Magnetic moments of Ni3Nb2O8 (C2/c)

The starting structure is that of Zn3Ta2O8 (C2/c), with Zn replaced by Ni, and Ta replaced by Nb.

Method
VASP relaxed the atoms and the lattice in PBE+U, with PBE PAW potentials (O, Ni_pv, Nb_pv), a 520 eV cutoff, Gaussian smearing of 0.05 eV, U = 6.2 eV on Ni d and 4×4×3 k-points along the computed cell's own vectors. r2SCAN was run once at that geometry, with no U, from the same starting spins. The spins are collinear and spin–orbit coupling is left out, so no moment has an orbital part. An atom's moment is the part within a sphere round it, so the atoms' moments needn't add up to the cell's. In a test, such moments on V to Ni lay typically 0.2 to 0.4 μB from measured ordered moments. In a test, a search of spin orders like the one below ended with antiparallel spins for three in four known antiferromagnets, and with parallel ones for seven in eight ferromagnets.

Computing times, on virtual CPUs of a shared Intel Xeon server
Method | k-points | Work | Runs | Total CPU time
PBE+U (VASP) | 4×4×3 | 1 cell of 26 atoms, relaxed | 6 | 5.8 h
r2SCAN (VASP) | 4×4×3 | 1 cell of 26 atoms, fixed geometry | 1 | 1.9 h
A total includes any relaxation, mostly from another method's geometry, and further runs for band edges, spin states, other properties or references, whose cells and meshes can differ.

The atoms moved far, or the cell changed much in shape, as it relaxed. So its bonds may not be those of the starting structure. The PBE+U formation energy is against the pure elements, each relaxed by the same method but with no U on Ni. It includes the fitted corrections of Wang et al. (2021) that the Materials Project uses: −0.687 eV for each O and −2.541 eV for each Ni. In a test on known compounds, such values lay typically 0.05 eV per atom from measured enthalpies, and over 0.18 in one case of ten. It doesn't show whether the crystal is stable against other compounds.

Results
Net spin moment of the 26-atom cell: PBE+U gives 0.00 μB, r2SCAN gives 0.00 μB
Formation energy: PBE+U gives −2.196 eV/atom
Volume: PBE+U gives 11.26 Å³ per atom

In PBE+U the state given has antiparallel spins that cancel, and a gap at the computed k-points. Its spins started with sizes of 3 μB on Ni. The crystal was first relaxed from a start with parallel spins, and two other patterns of signs were then tried at that geometry. The lower lay 3 meV per atom of Ni below the first state, so it was relaxed in its turn and is the one given. The first had parallel spins, with a net moment of 12.00 μB for this cell. So small a difference leaves the true order open. The relaxation kept the symmetry of the atoms and their starting spins. Any distortions of under 0.02 Å were then averaged out.

Structure
The crystal is monoclinic (C2/c). Its 26-atom cell in fractional coordinates:
a, b, c = 5.875, 5.875, 9.539 Å; α, β, γ = 104.5°, 104.5°, 68.91°
O 0.3969 0.1839 0.1159
O 0.8161 0.6031 0.3841
O 0.6031 0.8161 0.8841
O 0.1839 0.3969 0.6159
O 0.5182 0.355 0.8732
O 0.645 0.4818 0.6268
O 0.4818 0.645 0.1268
O 0.355 0.5182 0.3732
O 0.7054 0.9941 0.6502
O 0.0059 0.2946 0.8498
O 0.8069 0.1161 0.4074
O 0.8839 0.1931 0.0926
O 0.1931 0.8839 0.5926
O 0.1161 0.8069 0.9074
O 0.9941 0.7054 0.1502
O 0.2946 0.0059 0.3498
Ni 0.3595 0.6405 0.75
Ni 0.6405 0.3595 0.25
Ni 0.5337 0.753 0.5071
Ni 0.247 0.4663 0.9929
Ni 0.4663 0.247 0.4929
Ni 0.753 0.5337 0.0071
Nb 0.7609 0.0198 0.8599
Nb 0.9802 0.2391 0.6401
Nb 0.2391 0.9802 0.1401
Nb 0.0198 0.7609 0.3599

Spin moments in μB, in the same order of atoms:
PBE+U: −0.03 −0.03 0.03 0.03 0.03 0.03 −0.03 −0.03 0.01 0.01 0.01 0.01 −0.01 −0.01 −0.01 −0.01 1.79 −1.79 −1.77 −1.77 1.77 1.77 0.02 0.02 −0.02 −0.02
r2SCAN: −0.05 −0.05 0.05 0.05 0.05 0.05 −0.05 −0.05 0.01 0.01 0.01 0.01 −0.01 −0.01 −0.01 −0.01 1.67 −1.67 −1.65 −1.65 1.65 1.65 0.03 0.03 −0.03 −0.03